Relaxed structures from a DFT study of Ir on Zn's site in ZnO (P63mc)

They can include metastable forms and reference structures, such as a clean host or a free molecule. Learned potentials proposed many of the starting structures, and made any amorphous part.

A periodic cell (IrO70Zn69, charge +1, atomic moments summing to 1.8 μB), relaxed in r2SCAN:
140
Lattice="9.7064 5.604 -5.2116 3.2355 11.208 5.2116 11.3242 -2.802 5.2116" pbc="T T T"
O 8.091 4.662 -3.221
O 11.32 4.681 -3.249
O 9.57 7.503 -3.236
Zn 6.465 3.725 -2.599
Zn 9.713 3.729 -2.59
Zn 7.99 6.495 -2.551
Zn 11.302 6.532 -2.607
O 11.308 6.547 -0.654
O 6.477 3.736 -0.626
O 9.715 3.739 -0.62
O 12.941 3.746 -0.627
O 16.192 3.757 -0.63
O 8.087 6.532 -0.6
O 14.545 6.55 -0.642
O 9.709 9.337 -0.636
O 12.938 9.345 -0.641
O 11.329 12.144 -0.64
O 19.434 3.773 -0.546
Zn 3.366 1.913 -0.018
Zn 6.513 1.872 -0.001
Zn 9.729 1.872 0.008
Zn 12.951 1.878 0.007
Zn 4.867 4.682 -0.002
Zn 8.094 4.66 0.018
Zn 11.328 4.68 0.008
Zn 14.556 4.686 -0.008
Zn 17.756 4.724 0.035
Zn 6.467 7.474 0.017
Zn 9.703 7.479 0.016
Zn 12.929 7.485 -0.008
Zn 16.162 7.48 -0.003
Zn 8.096 10.282 0.004
Zn 11.325 10.282 -0.003
Zn 14.557 10.27 -0.004
Zn 12.949 13.061 -0.008
O 3.189 1.87 1.942
O 4.848 -0.924 1.976
O 6.458 1.867 1.975
O 9.718 1.859 1.986
O 12.942 1.867 1.983
O 16.191 1.881 1.975
O 1.602 4.666 1.969
O 4.845 4.662 1.973
O 8.088 4.657 1.989
O 11.32 4.674 1.98
O 14.549 4.677 1.969
O 17.766 4.68 1.992
O 6.474 7.459 1.987
O 9.707 7.47 1.986
O 12.935 7.476 1.966
O 16.169 7.478 1.979
O 19.389 7.493 1.972
O 8.098 10.271 1.976
O 11.328 10.276 1.973
O 14.558 10.277 1.978
O 17.787 10.29 1.984
O 9.729 13.078 1.97
O 12.952 13.082 1.97
O 16.174 13.09 1.976
Zn 4.832 0.944 2.594
Zn 8.085 0.949 2.602
Zn 11.332 0.926 2.616
Zn 14.572 0.948 2.587
Zn 3.223 3.744 2.597
Zn 6.463 3.735 2.609
Zn 9.707 3.729 2.611
Zn 12.937 3.74 2.605
Zn 16.148 3.74 2.617
Zn 4.851 6.532 2.604
Zn 8.091 6.526 2.612
Zn 11.328 6.541 2.613
Zn 14.55 6.545 2.599
Zn 17.786 6.552 2.614
Zn 21.002 6.601 2.614
Zn 6.488 9.327 2.602
Zn 9.717 9.34 2.609
Zn 12.943 9.34 2.606
Zn 16.175 9.347 2.606
Zn 19.407 9.362 2.597
Zn 8.115 12.14 2.587
Zn 11.342 12.141 2.605
Zn 14.567 12.146 2.604
Zn 17.793 12.163 2.598
Zn 16.177 14.95 2.613
O 5.066 12.059 4.412
O 11.339 0.897 4.597
O 14.571 0.946 4.567
O 8.083 0.951 4.581
O 6.471 3.739 4.585
O 9.718 3.714 4.589
O 12.945 3.727 4.582
O 16.179 3.742 4.589
O 4.861 6.533 4.581
O 8.106 6.518 4.588
O 11.338 6.536 4.591
O 14.556 6.535 4.579
O 17.814 6.531 4.585
O 3.245 9.337 4.568
O 6.508 9.309 4.578
O 9.728 9.337 4.587
O 12.951 9.339 4.586
O 16.189 9.339 4.594
O 19.433 9.342 4.573
O 8.142 12.129 4.568
O 11.353 12.14 4.585
O 14.576 12.148 4.582
O 17.808 12.171 4.576
O 21.042 12.158 4.58
Zn 9.718 1.844 5.212
Zn 12.945 1.863 5.204
Zn 8.099 4.65 5.215
Zn 11.326 4.665 5.207
Zn 14.558 4.67 5.209
Zn 6.489 7.44 5.214
Zn 9.713 7.466 5.207
Zn 12.948 7.475 5.219
Zn 16.188 7.451 5.175
Zn 4.887 10.179 5.209
Zn 8.11 10.263 5.21
Zn 11.337 10.275 5.214
Zn 14.564 10.284 5.191
Zn 17.82 10.297 5.158
Zn 21.042 10.281 5.206
Zn 22.66 13.03 5.238
Zn 19.425 13.096 5.211
Ir 11.541 -1.238 5.251
O 17.851 10.301 7.142
O 11.325 4.681 7.186
O 14.559 4.667 7.186
O 16.194 7.444 7.161
O 9.709 7.485 7.187
O 12.95 7.496 7.212
O 11.335 10.28 7.206
O 14.575 10.267 7.189
Zn 16.241 9.333 7.614
Zn 12.938 3.739 7.805
Zn 11.322 6.547 7.808
Zn 14.569 6.535 7.796
Zn 9.703 9.351 7.81
Zn 12.951 9.362 7.805

A periodic cell (IrO70Zn69, charge +3), relaxed in r2SCAN:
140
Lattice="9.7064 5.604 -5.2116 3.2355 11.208 5.2116 11.3242 -2.802 5.2116" pbc="T T T"
O 9.706 7.475 -3.506
O 8.098 4.671 -3.228
O 11.318 4.672 -3.227
Zn 8.098 6.544 -2.655
Zn 11.317 6.548 -2.655
Zn 6.467 3.738 -2.598
Zn 9.707 3.737 -2.573
O 16.176 3.729 -0.655
O 8.111 6.55 -0.694
O 11.308 6.555 -0.693
O 9.714 9.317 -0.692
O 6.466 3.738 -0.632
O 12.934 3.749 -0.626
O 9.704 3.752 -0.614
O 14.56 6.537 -0.627
O 12.956 9.347 -0.583
O 11.325 12.14 -0.628
O 1.623 0.936 -0.529
O 19.405 3.731 -0.54
Zn 6.483 1.877 -0.007
Zn 9.678 1.893 -0.015
Zn 12.972 1.892 -0.014
Zn 4.87 4.679 0.005
Zn 8.079 4.696 -0.019
Zn 11.319 4.703 -0.014
Zn 14.548 4.677 -0.007
Zn 6.488 7.448 -0.021
Zn 9.71 7.473 0.002
Zn 12.927 7.46 -0.018
Zn 16.152 7.49 -0.004
Zn 8.113 10.252 -0.013
Zn 11.308 10.265 -0.017
Zn 14.571 10.28 0.046
Zn 12.945 13.043 -0.003
Zn 3.382 1.928 0.078
Zn 17.649 4.734 0.058
O 4.843 -0.92 1.964
O 3.235 1.883 2.002
O 6.458 1.878 1.969
O 9.693 1.869 1.977
O 12.963 1.874 1.976
O 16.188 1.873 1.959
O 1.63 4.66 2.001
O 4.841 4.662 1.974
O 8.076 4.674 1.958
O 11.328 4.67 1.961
O 14.578 4.669 1.965
O 17.8 4.677 1.984
O 6.468 7.458 1.956
O 9.703 7.47 1.964
O 12.936 7.454 1.965
O 16.19 7.46 1.974
O 19.41 7.466 1.985
O 8.09 10.276 1.961
O 11.306 10.278 1.965
O 17.816 10.271 1.964
O 9.714 13.092 1.964
O 12.937 13.094 1.974
O 16.185 13.097 1.964
O 14.567 10.279 2.059
Zn 11.33 1.041 2.503
Zn 4.861 0.933 2.617
Zn 8.063 0.949 2.585
Zn 14.586 0.948 2.597
Zn 6.465 3.748 2.605
Zn 16.176 3.73 2.614
Zn 9.696 3.766 2.568
Zn 12.954 3.766 2.581
Zn 4.862 6.525 2.604
Zn 8.085 6.536 2.594
Zn 11.313 6.534 2.599
Zn 14.559 6.536 2.59
Zn 17.795 6.538 2.638
Zn 21.033 6.528 2.559
Zn 6.491 9.315 2.566
Zn 9.698 9.331 2.599
Zn 12.899 9.315 2.551
Zn 16.227 9.318 2.576
Zn 19.424 9.345 2.62
Zn 8.121 12.137 2.58
Zn 11.322 12.143 2.591
Zn 17.796 12.143 2.583
Zn 14.565 12.197 2.577
Zn 16.188 14.953 2.619
Zn 3.253 3.746 2.667
O 8.096 0.93 4.571
O 14.544 0.924 4.579
O 6.471 3.745 4.591
O 9.715 3.734 4.553
O 12.938 3.736 4.565
O 16.176 3.729 4.579
O 4.861 6.533 4.59
O 8.093 6.541 4.568
O 11.316 6.532 4.574
O 14.562 6.534 4.571
O 17.807 6.526 4.598
O 3.236 9.346 4.57
O 6.473 9.347 4.551
O 9.697 9.336 4.574
O 12.919 9.327 4.595
O 16.198 9.327 4.611
O 19.421 9.326 4.586
O 8.087 12.137 4.564
O 11.322 12.146 4.572
O 17.794 12.14 4.566
O 21.026 12.142 4.557
O 14.56 12.166 4.611
O 11.329 0.936 4.677
Zn 14.556 10.271 4.784
Ir 11.32 -0.941 4.869
Zn 8.09 4.686 5.192
Zn 11.321 4.675 5.203
Zn 14.574 4.676 5.204
Zn 12.937 7.435 5.181
Zn 16.185 7.433 5.196
Zn 6.485 7.464 5.193
Zn 9.704 7.47 5.2
Zn 8.091 10.267 5.202
Zn 11.289 10.288 5.181
Zn 17.831 10.287 5.198
Zn 21.032 10.257 5.204
Zn 19.405 13.069 5.196
Zn 9.58 1.961 5.27
Zn 13.069 1.964 5.289
Zn 4.87 10.116 5.27
Zn 22.632 12.915 5.269
O 11.331 4.653 7.176
O 14.562 4.653 7.18
O 9.71 7.474 7.178
O 12.95 7.458 7.178
O 16.171 7.46 7.188
O 11.316 10.288 7.178
O 17.808 10.288 7.189
Zn 12.857 9.291 7.707
Zn 16.271 9.291 7.716
Zn 12.946 3.741 7.828
Zn 11.31 6.518 7.786
Zn 14.56 6.507 7.795
Zn 9.682 9.337 7.787
O 14.563 10.277 7.995

A periodic cell (IrO70Zn69, charge -1, atomic moments summing to 1.9 μB), relaxed in r2SCAN:
140
Lattice="9.7064 5.604 -5.2116 3.2355 11.208 5.2116 11.3242 -2.802 5.2116" pbc="T T T"
O 8.083 4.648 -3.222
O 11.345 4.592 -3.19
O 9.521 7.576 -3.226
Zn 11.276 6.554 -2.77
Zn 6.464 3.726 -2.607
Zn 9.697 3.712 -2.597
Zn 8.016 6.52 -2.634
O 11.297 6.54 -0.753
O 9.686 9.356 -0.654
O 6.481 3.736 -0.629
O 9.707 3.728 -0.622
O 12.949 3.727 -0.622
O 16.193 3.746 -0.639
O 8.07 6.531 -0.645
O 14.551 6.522 -0.626
O 12.927 9.343 -0.637
O 11.312 12.14 -0.647
Zn 11.33 4.694 -0.053
Zn 9.7 7.475 -0.07
Zn 12.907 7.454 -0.072
Zn 3.286 1.906 0.043
Zn 6.501 1.87 -0.005
Zn 9.726 1.863 0.005
Zn 12.948 1.859 0.004
Zn 4.872 4.685 -0.006
Zn 8.098 4.674 -0.006
Zn 14.573 4.651 -0.007
Zn 17.826 4.689 0.003
Zn 6.473 7.489 -0.017
Zn 16.161 7.475 -0.022
Zn 8.078 10.295 -0.01
Zn 11.303 10.275 -0.027
Zn 14.55 10.267 -0.03
Zn 12.933 13.057 -0.024
O 11.318 4.671 1.936
O 9.702 7.475 1.924
O 12.91 7.461 1.915
O 4.879 -0.953 1.965
O 12.93 1.841 1.978
O 3.308 1.876 2.022
O 6.5 1.864 1.972
O 9.73 1.855 1.975
O 16.178 1.869 1.973
O 1.623 4.69 1.974
O 4.86 4.676 1.971
O 8.093 4.669 1.97
O 14.527 4.653 1.968
O 17.73 4.681 1.977
O 6.474 7.478 1.962
O 16.147 7.475 1.96
O 19.37 7.527 1.963
O 8.07 10.282 1.97
O 11.3 10.272 1.953
O 14.539 10.271 1.951
O 17.782 10.292 1.952
O 9.702 13.069 1.972
O 12.929 13.061 1.954
O 16.183 13.062 1.953
Zn 4.897 0.908 2.609
Zn 8.114 0.922 2.599
Zn 14.561 0.921 2.594
Zn 3.231 3.748 2.594
Zn 6.475 3.733 2.586
Zn 9.712 3.725 2.587
Zn 12.913 3.713 2.597
Zn 16.139 3.733 2.61
Zn 4.855 6.547 2.582
Zn 8.093 6.542 2.576
Zn 11.305 6.531 2.581
Zn 14.522 6.529 2.554
Zn 17.784 6.548 2.568
Zn 21.003 6.608 2.566
Zn 6.452 9.346 2.606
Zn 9.686 9.334 2.585
Zn 12.916 9.322 2.55
Zn 16.166 9.346 2.559
Zn 19.413 9.38 2.577
Zn 8.074 12.15 2.611
Zn 11.319 12.133 2.597
Zn 14.555 12.145 2.569
Zn 17.809 12.16 2.577
Zn 16.215 14.92 2.616
Zn 11.324 0.883 2.66
O 5.225 11.927 4.242
O 14.531 6.527 4.534
O 17.807 6.543 4.547
O 12.928 9.328 4.528
O 16.182 9.346 4.545
O 14.57 12.152 4.545
O 9.691 -1.852 4.604
O 8.067 0.948 4.572
O 11.298 0.943 4.603
O 14.596 0.952 4.563
O 6.466 3.74 4.566
O 9.704 3.738 4.564
O 12.934 3.709 4.574
O 16.175 3.749 4.585
O 4.853 6.53 4.562
O 8.1 6.537 4.555
O 11.325 6.535 4.557
O 3.235 9.303 4.55
O 6.471 9.312 4.58
O 9.705 9.341 4.563
O 19.438 9.353 4.552
O 11.346 12.137 4.573
O 8.125 12.151 4.588
O 17.816 12.175 4.553
O 21.064 12.162 4.587
Zn 16.164 7.45 5.113
Zn 14.537 10.278 5.132
Zn 17.819 10.297 5.123
Zn 9.704 1.85 5.201
Zn 12.929 1.808 5.198
Zn 8.092 4.669 5.181
Zn 11.325 4.662 5.193
Zn 14.54 4.665 5.189
Zn 6.477 7.454 5.19
Zn 9.712 7.473 5.192
Zn 12.938 7.477 5.2
Zn 8.078 10.274 5.195
Zn 11.33 10.269 5.198
Zn 21.039 10.299 5.207
Zn 19.444 13.093 5.21
Zn 22.706 13.12 5.221
Ir 11.89 -1.26 5.289
Zn 4.835 10.214 5.256
O 16.174 7.419 7.083
O 14.55 10.274 7.103
O 17.835 10.297 7.094
O 11.33 4.701 7.171
O 14.559 4.673 7.167
O 9.726 7.475 7.168
O 12.954 7.496 7.175
O 11.352 10.267 7.173
Zn 16.192 9.324 7.544
Zn 12.938 3.752 7.8
Zn 14.565 6.544 7.793
Zn 11.345 6.563 7.826
Zn 9.741 9.336 7.813
Zn 12.98 9.36 7.871

A periodic cell (IrO70Zn69, atomic moments summing to 2.7 μB), relaxed in r2SCAN:
140
Lattice="9.7064 5.604 -5.2116 3.2355 11.208 5.2116 11.3242 -2.802 5.2116" pbc="T T T"
O 8.083 4.663 -3.23
O 11.326 4.664 -3.237
O 9.551 7.561 -3.028
Zn 6.465 3.726 -2.608
Zn 9.701 3.74 -2.598
Zn 7.977 6.497 -2.55
Zn 11.303 6.547 -2.637
O 11.301 6.544 -0.664
O 6.473 3.73 -0.629
O 9.706 3.737 -0.624
O 12.933 3.741 -0.626
O 16.183 3.745 -0.639
O 8.066 6.522 -0.584
O 14.547 6.533 -0.641
O 12.934 9.338 -0.645
O 9.708 9.368 -0.589
O 11.324 12.147 -0.638
Zn 3.282 1.882 -0.016
Zn 6.492 1.864 -0.004
Zn 9.723 1.871 0.005
Zn 12.944 1.874 0.006
Zn 4.861 4.675 -0.007
Zn 8.088 4.654 0.022
Zn 11.319 4.686 -0.002
Zn 14.562 4.664 -0.01
Zn 17.817 4.667 -0.008
Zn 6.456 7.477 0.015
Zn 9.69 7.485 -0.013
Zn 12.923 7.467 -0.03
Zn 16.169 7.461 -0.019
Zn 8.078 10.29 0.012
Zn 11.338 10.29 0.01
Zn 14.553 10.265 -0.019
Zn 12.945 13.067 -0.015
O 12.925 7.471 1.949
O 4.853 -0.94 1.969
O 3.239 1.864 1.964
O 6.474 1.86 1.974
O 9.715 1.857 1.978
O 12.936 1.856 1.98
O 16.18 1.872 1.976
O 1.615 4.69 1.979
O 4.849 4.663 1.97
O 8.085 4.656 1.994
O 11.312 4.671 1.973
O 14.53 4.666 1.967
O 17.752 4.672 1.969
O 6.467 7.464 1.986
O 9.704 7.471 1.97
O 16.163 7.475 1.964
O 19.388 7.509 1.972
O 8.084 10.273 1.987
O 11.328 10.28 1.982
O 14.55 10.282 1.962
O 17.781 10.297 1.969
O 9.716 13.073 1.972
O 12.941 13.088 1.964
O 16.171 13.088 1.968
Zn 4.857 0.924 2.594
Zn 8.094 0.926 2.599
Zn 11.323 0.908 2.616
Zn 14.563 0.932 2.594
Zn 3.226 3.738 2.59
Zn 6.463 3.726 2.603
Zn 9.705 3.722 2.61
Zn 12.921 3.724 2.605
Zn 16.139 3.739 2.602
Zn 4.847 6.532 2.597
Zn 8.088 6.532 2.598
Zn 11.318 6.537 2.604
Zn 14.541 6.538 2.575
Zn 17.787 6.541 2.586
Zn 6.466 9.334 2.601
Zn 9.711 9.339 2.6
Zn 12.941 9.332 2.588
Zn 16.169 9.346 2.577
Zn 19.401 9.375 2.593
Zn 8.097 12.144 2.6
Zn 11.333 12.146 2.605
Zn 14.557 12.152 2.587
Zn 17.79 12.166 2.593
Zn 16.181 14.946 2.612
Zn 21.012 6.655 2.656
O 5.054 12.021 4.365
O 9.713 -1.874 4.577
O 8.083 0.93 4.576
O 11.322 0.923 4.585
O 14.57 0.939 4.571
O 6.467 3.729 4.58
O 9.709 3.721 4.585
O 12.94 3.724 4.583
O 16.174 3.737 4.579
O 4.855 6.529 4.574
O 8.097 6.526 4.577
O 11.328 6.532 4.58
O 14.549 6.53 4.553
O 17.811 6.53 4.563
O 3.246 9.325 4.559
O 6.485 9.314 4.577
O 9.715 9.335 4.579
O 12.942 9.333 4.562
O 16.183 9.342 4.565
O 19.425 9.346 4.568
O 8.118 12.134 4.577
O 11.343 12.142 4.582
O 14.568 12.154 4.564
O 17.803 12.171 4.569
O 21.045 12.152 4.582
Zn 16.177 7.454 5.147
Zn 9.708 1.845 5.211
Zn 12.936 1.849 5.208
Zn 8.091 4.658 5.2
Zn 11.322 4.663 5.205
Zn 14.554 4.669 5.2
Zn 6.479 7.449 5.206
Zn 9.709 7.467 5.204
Zn 12.945 7.473 5.205
Zn 4.864 10.221 5.211
Zn 8.093 10.263 5.201
Zn 11.333 10.272 5.203
Zn 14.55 10.285 5.164
Zn 17.809 10.297 5.158
Zn 21.035 10.287 5.208
Zn 19.427 13.091 5.21
Zn 22.678 13.079 5.21
Ir 11.647 -1.128 5.427
O 16.183 7.436 7.124
O 14.564 10.271 7.143
O 17.833 10.29 7.135
O 11.323 4.688 7.183
O 14.562 4.67 7.176
O 9.71 7.478 7.181
O 12.95 7.482 7.181
O 11.336 10.27 7.18
Zn 16.203 9.326 7.628
Zn 12.94 3.76 7.809
Zn 14.566 6.542 7.792
Zn 11.33 6.556 7.814
Zn 9.715 9.344 7.807
Zn 12.963 9.351 7.819

A periodic cell (IrO70Zn69, charge +2, atomic moments summing to 0.9 μB), relaxed in r2SCAN:
140
Lattice="9.7064 5.604 -5.2116 3.2355 11.208 5.2116 11.3242 -2.802 5.2116" pbc="T T T"
O 9.759 7.439 -3.492
O 11.327 4.644 -3.217
O 8.092 4.685 -3.248
Zn 11.342 6.525 -2.65
Zn 8.122 6.565 -2.685
Zn 9.69 3.736 -2.593
Zn 6.467 3.754 -2.613
O 16.157 3.747 -0.65
O 8.108 6.549 -0.71
O 11.306 6.541 -0.683
O 9.711 9.308 -0.705
O 1.789 0.827 -0.575
O 6.453 3.745 -0.64
O 9.691 3.747 -0.627
O 12.928 3.735 -0.617
O 19.341 3.838 -0.561
O 14.539 6.539 -0.626
O 12.942 9.353 -0.597
O 11.312 12.147 -0.645
Zn 6.493 1.882 -0.013
Zn 9.68 1.892 -0.016
Zn 12.96 1.879 0.009
Zn 4.841 4.672 0.004
Zn 8.069 4.699 -0.031
Zn 11.308 4.688 -0.013
Zn 14.535 4.681 0.001
Zn 17.664 4.751 0.049
Zn 6.486 7.443 -0.034
Zn 9.704 7.466 -0.005
Zn 12.913 7.47 -0.023
Zn 16.12 7.506 0.005
Zn 8.118 10.253 -0.028
Zn 11.294 10.272 -0.031
Zn 14.551 10.294 0.033
Zn 12.925 13.071 -0.025
Zn 3.385 1.905 0.068
O 8.077 4.665 1.949
O 6.472 7.44 1.945
O 4.845 -0.926 1.962
O 3.253 1.881 2.005
O 6.461 1.882 1.963
O 9.691 1.859 1.965
O 12.938 1.856 1.992
O 16.173 1.876 1.963
O 1.613 4.649 1.971
O 4.838 4.667 1.974
O 11.32 4.662 1.964
O 14.561 4.665 1.975
O 17.791 4.678 1.992
O 9.701 7.463 1.96
O 12.926 7.456 1.962
O 16.168 7.465 1.982
O 19.399 7.456 1.994
O 8.096 10.269 1.951
O 11.303 10.276 1.953
O 14.561 10.279 2.044
O 17.816 10.265 1.971
O 9.723 13.102 1.956
O 12.937 13.089 1.959
O 16.193 13.078 1.974
Zn 21.026 6.491 2.532
Zn 12.897 9.317 2.55
Zn 4.871 0.929 2.617
Zn 8.062 0.949 2.596
Zn 14.575 0.937 2.601
Zn 11.306 1.003 2.565
Zn 3.239 3.749 2.644
Zn 6.461 3.749 2.602
Zn 9.692 3.748 2.576
Zn 12.942 3.749 2.596
Zn 16.173 3.732 2.615
Zn 4.853 6.533 2.597
Zn 8.086 6.525 2.593
Zn 11.31 6.526 2.601
Zn 14.544 6.533 2.596
Zn 17.777 6.537 2.631
Zn 6.506 9.293 2.568
Zn 9.701 9.325 2.597
Zn 16.218 9.323 2.577
Zn 19.431 9.328 2.613
Zn 8.138 12.133 2.574
Zn 11.322 12.142 2.58
Zn 17.806 12.132 2.598
Zn 14.56 12.195 2.574
Zn 16.196 14.937 2.625
O 11.196 0.941 4.649
O 14.523 0.916 4.58
O 8.033 0.964 4.571
O 9.699 3.737 4.558
O 12.922 3.712 4.576
O 16.165 3.729 4.583
O 6.452 3.759 4.589
O 4.848 6.547 4.584
O 8.096 6.531 4.568
O 11.322 6.533 4.577
O 14.549 6.527 4.577
O 17.806 6.525 4.593
O 6.496 9.308 4.55
O 9.708 9.331 4.571
O 12.926 9.332 4.585
O 16.199 9.322 4.608
O 19.432 9.331 4.58
O 3.226 9.37 4.572
O 8.122 12.13 4.556
O 11.329 12.144 4.56
O 17.792 12.142 4.577
O 14.557 12.159 4.603
O 21.032 12.178 4.561
Zn 14.563 10.269 4.817
Ir 11.441 -1.007 4.86
Zn 12.95 1.884 5.23
Zn 8.082 4.677 5.199
Zn 11.311 4.669 5.2
Zn 14.551 4.66 5.209
Zn 6.486 7.445 5.208
Zn 16.18 7.424 5.194
Zn 9.703 7.467 5.201
Zn 12.936 7.451 5.202
Zn 8.093 10.265 5.198
Zn 11.298 10.29 5.186
Zn 17.836 10.281 5.191
Zn 21.032 10.299 5.195
Zn 22.637 13.048 5.227
Zn 19.4 13.093 5.2
Zn 9.57 1.935 5.262
Zn 4.891 10.116 5.267
O 11.324 4.663 7.174
O 14.55 4.66 7.185
O 16.187 7.423 7.174
O 9.707 7.474 7.179
O 12.945 7.483 7.19
O 11.318 10.29 7.172
O 17.837 10.283 7.172
Zn 16.334 9.244 7.746
Zn 12.935 3.722 7.803
Zn 11.314 6.526 7.791
Zn 14.556 6.521 7.801
Zn 9.689 9.339 7.793
Zn 12.867 9.319 7.778
O 14.629 10.229 7.971

A periodic cell (IrO70Zn69, charge +1, atomic moments summing to 1.8 μB), relaxed in r2SCAN:
140
Lattice="9.7064 5.604 -5.2116 3.2355 11.208 5.2116 11.3242 -2.802 5.2116" pbc="T T T"
O 9.635 7.511 -3.418
O 8.095 4.646 -3.21
O 11.3 4.684 -3.242
Zn 11.298 6.556 -2.672
Zn 6.464 3.72 -2.584
Zn 9.718 3.718 -2.581
Zn 8.053 6.511 -2.619
O 8.104 6.542 -0.657
O 11.308 6.556 -0.694
O 9.712 9.329 -0.656
O 1.644 0.913 -0.641
O 19.301 3.538 -0.611
O 6.494 3.728 -0.616
O 9.715 3.734 -0.61
O 16.161 3.723 -0.636
O 12.93 3.751 -0.632
O 14.566 6.542 -0.632
O 12.956 9.332 -0.608
O 11.327 12.123 -0.604
Zn 3.241 1.879 -0.003
Zn 6.471 1.862 0.008
Zn 9.697 1.871 0.017
Zn 12.951 1.888 -0.003
Zn 4.894 4.67 0.011
Zn 8.101 4.678 0.005
Zn 11.32 4.699 -0.009
Zn 14.551 4.676 -0.01
Zn 17.738 4.668 0.027
Zn 6.483 7.466 0.005
Zn 9.711 7.473 0.007
Zn 12.937 7.458 -0.009
Zn 16.185 7.464 0.017
Zn 8.096 10.258 0.004
Zn 11.332 10.25 0.011
Zn 14.575 10.256 0.033
Zn 12.961 13.027 0.026
O 4.836 -0.928 1.973
O 3.218 1.879 1.97
O 6.47 1.859 1.986
O 9.696 1.879 2.004
O 12.974 1.893 1.976
O 16.194 1.869 1.974
O 1.642 4.673 2.009
O 4.868 4.656 1.984
O 8.086 4.676 1.979
O 11.326 4.679 1.97
O 14.57 4.68 1.968
O 17.787 4.673 1.985
O 6.473 7.463 1.977
O 9.706 7.47 1.975
O 12.941 7.475 1.974
O 16.187 7.483 1.994
O 19.406 7.48 1.985
O 8.089 10.267 1.98
O 11.331 10.262 1.991
O 14.561 10.27 2.011
O 17.785 10.28 1.996
O 9.711 13.065 1.989
O 12.95 13.061 2.004
O 16.162 13.085 1.996
Zn 4.839 0.94 2.599
Zn 8.081 0.927 2.613
Zn 14.577 0.941 2.605
Zn 11.347 1.032 2.585
Zn 3.26 3.735 2.635
Zn 6.483 3.723 2.619
Zn 16.168 3.731 2.613
Zn 9.704 3.759 2.609
Zn 12.951 3.763 2.602
Zn 4.867 6.517 2.62
Zn 8.088 6.538 2.615
Zn 11.328 6.543 2.609
Zn 14.563 6.545 2.6
Zn 17.797 6.54 2.624
Zn 21.031 6.579 2.592
Zn 6.472 9.327 2.607
Zn 9.708 9.337 2.611
Zn 12.946 9.334 2.64
Zn 16.177 9.344 2.647
Zn 19.403 9.353 2.614
Zn 8.093 12.134 2.61
Zn 11.325 12.131 2.62
Zn 14.566 12.132 2.65
Zn 17.785 12.154 2.611
Zn 16.158 14.961 2.603
O 8.112 0.917 4.594
O 14.599 0.939 4.581
O 11.442 1.116 4.615
O 6.482 3.723 4.596
O 16.191 3.731 4.586
O 9.702 3.753 4.587
O 12.967 3.783 4.577
O 4.868 6.512 4.595
O 8.085 6.543 4.591
O 11.324 6.54 4.584
O 14.573 6.548 4.577
O 17.798 6.532 4.595
O 3.25 9.29 4.59
O 6.465 9.332 4.584
O 9.703 9.339 4.589
O 12.959 9.347 4.636
O 19.397 9.319 4.588
O 16.157 9.356 4.641
O 8.086 12.143 4.587
O 11.326 12.137 4.6
O 14.561 12.13 4.643
O 17.791 12.145 4.587
O 21.004 12.083 4.575
Ir 11.096 -0.811 4.981
Zn 9.682 1.91 5.235
Zn 8.079 4.684 5.228
Zn 11.326 4.671 5.211
Zn 14.593 4.694 5.216
Zn 6.467 7.469 5.226
Zn 9.705 7.47 5.21
Zn 12.95 7.458 5.201
Zn 16.186 7.471 5.219
Zn 21.017 10.222 5.227
Zn 4.844 10.254 5.208
Zn 8.079 10.271 5.205
Zn 11.315 10.271 5.217
Zn 17.801 10.283 5.217
Zn 19.419 13.062 5.207
Zn 13.098 1.971 5.272
Zn 14.556 10.283 5.309
Zn 22.637 12.891 5.263
O 11.329 4.643 7.188
O 14.575 4.648 7.192
O 12.947 7.418 7.183
O 9.706 7.465 7.191
O 16.174 7.463 7.196
O 11.309 10.266 7.204
O 17.803 10.282 7.194
O 14.522 10.296 7.384
Zn 12.954 3.747 7.848
Zn 11.312 6.509 7.809
Zn 14.573 6.509 7.828
Zn 9.678 9.334 7.807
Zn 12.872 9.261 7.778
Zn 16.214 9.321 7.804

A periodic cell (IrO36Zn35, atomic moments summing to 2.8 μB), relaxed in r2SCAN:
72
Lattice="9.7064 0 0 4.8532 8.406 0 0 0 10.4233" pbc="T T T"
Zn 3.29 1.952 0.011
Zn 4.893 4.683 -0.001
Zn 11.436 4.678 0.017
Zn 7.965 4.709 0.055
Zn 6.47 7.278 0.064
O 9.779 1.884 1.895
O 3.287 1.864 1.984
O 6.484 1.873 1.961
O 4.881 4.668 1.972
O 8.101 4.665 1.998
O 11.371 4.691 1.987
O 6.497 7.442 2.003
O 9.727 7.466 1.959
O 12.97 7.466 1.957
Zn 8.138 0.954 2.483
Zn 1.665 0.921 2.57
Zn 4.893 0.916 2.604
Zn 3.265 3.727 2.611
Zn 6.481 3.718 2.616
Zn 9.748 3.745 2.568
Zn 4.849 6.529 2.614
Zn 8.136 6.533 2.624
Zn 11.35 6.561 2.606
O 1.649 0.932 4.545
O 8.115 0.935 4.482
O 9.735 3.744 4.541
O 4.877 0.928 4.577
O 3.26 3.739 4.582
O 6.495 3.73 4.579
O 4.875 6.543 4.576
O 8.124 6.541 4.587
O 11.346 6.55 4.58
Zn 9.719 1.864 5.126
Zn 3.266 1.87 5.192
Zn 6.513 1.851 5.184
Zn 4.883 4.678 5.193
Zn 8.114 4.667 5.185
Zn 11.35 4.683 5.189
Zn 6.498 7.472 5.182
Zn 9.738 7.479 5.231
Zn 12.968 7.497 5.188
O 9.689 1.843 7.096
O 3.23 1.853 7.172
O 6.467 1.855 7.151
O 4.865 4.667 7.155
O 8.089 4.659 7.161
O 11.319 4.658 7.17
O 6.481 7.446 7.156
O 9.717 7.463 7.202
O 12.946 7.461 7.154
Zn 1.605 0.908 7.707
Zn 9.699 3.711 7.719
Zn 4.861 0.93 7.817
Zn 8.082 0.922 7.833
Zn 3.247 3.732 7.771
Zn 6.467 3.717 7.78
Zn 4.85 6.529 7.786
Zn 8.096 6.522 7.804
Zn 11.343 6.528 7.817
O 3.332 3.789 9.732
O 1.734 0.668 9.754
O 4.824 0.941 9.789
O 7.988 0.883 9.751
O 6.464 3.724 9.757
O 9.598 3.923 9.776
O 4.845 6.521 9.761
O 8.115 6.52 9.778
O 11.331 6.511 9.79
Ir 10.297 2.149 10.179
Zn 6.482 1.857 10.403
Zn 9.729 7.478 10.403
Zn 12.954 7.494 10.399
